Crystal record: Ca2AgAu3Si2S8 (P2)

Ca2AgAu3Si2S8 was derived from SrAu2SiS4 (I222) by replacing Sr by Ca, then replacing 25% of the Au by Ag in an ordered pattern.

VASP relaxed the cell in r2SCAN, with PBE PAW potentials (Si, S, Ca_sv, Ag, Au), a 450 eV cutoff, Gaussian smearing of 0.02 eV. That geometry also served for the hybrid HSE06 (Quantum ESPRESSO).

Computing times, on virtual CPUs of a shared Intel Xeon server
Method | k-points | One run
r2SCAN (VASP) | 4×4×3 | not given
SCAN+rVV10 (VASP) | 4×4×3 | not given
r2SCAN0 (VASP) | 2×2×2 | not given
HSE06 (Quantum ESPRESSO) | 2×2×2 | 13 min on 16 CPUs
One run is the wall time to compute the 16-atom cell from scratch, at fixed geometry with those k-points, plus any analysis of its bands, orbitals and charges, which differs between methods.

A machine-learned potential finds that this structure, once disturbed, distorts and gains at least 21 meV per atom. The formation energy's elemental references include the S8 molecule. Optical values are for the mean permittivity over polarisations, from direct transitions, broadened by 0.1 eV or more, and lack excitons, local fields and phonons. They have a k-mesh of their own (6×6×4), which can leave them a few per cent off. For HSE06 they come from the transitions of r2SCAN, all moved by the difference between the direct gaps, which can jump by a few tenths of an eV where that gap changes its k-point or its bands. The onset of absorption is not the band gap. In tests on known crystals, it was typically 23% too low in PBEsol and 8% too low in r2SCAN, but 9% too high with the hybrid HSE06.

The crystal is monoclinic (P2). Its primitive cell in extended XYZ format, in Å:
16
Lattice="-6.3182 0 -0.0919 0 -6.9322 0 0.1339 0 8.4168" pbc="T T T"
Si 0 -3.494 0
Si -3.092 -6.916 4.162
S -5.023 -4.739 7.048
S -1.876 -1.254 2.924
S -4.277 -5.651 2.879
S -1.065 -2.209 7.154
S -5.119 -2.209 1.171
S -1.907 -5.651 5.446
S -4.308 -1.254 5.401
S -1.161 -4.739 1.277
Ca 0 -0.009 0
Ca -3.092 -3.459 4.162
Ag -3.159 -4.953 -0.046
Au 0.067 -1.45 4.208
Au 0.067 -5.451 4.208
Au -3.159 -2.02 -0.046

At 0 K, the machine-learned potential PET-OMAD-S finds it unstable, with imaginary vibration at the zone centre (down to 70i cm⁻¹).

Property | Method and value
Band gap (eV) | r2SCAN gives 1.34, HSE06 gives 1.86
Formation energy (eV/atom) | r2SCAN gives −0.906
Volume per atom (Å³) | r2SCAN gives 23.03
Onset of strong absorption (10 per μm), in eV | r2SCAN gives 3.10, HSE06 gives 3.51

In r2SCAN the gap is direct in this ordered cell; the valence edge is mainly Au d, S p and Au s. r2SCAN0 typically makes a semiconductor's gap 0.7 eV too wide. The hybrid r2SCAN0 in the program VASP disagrees on the band gap, giving 2.76 eV. PBEsol in the program VASP disagrees on the band gap, giving 0.73 eV.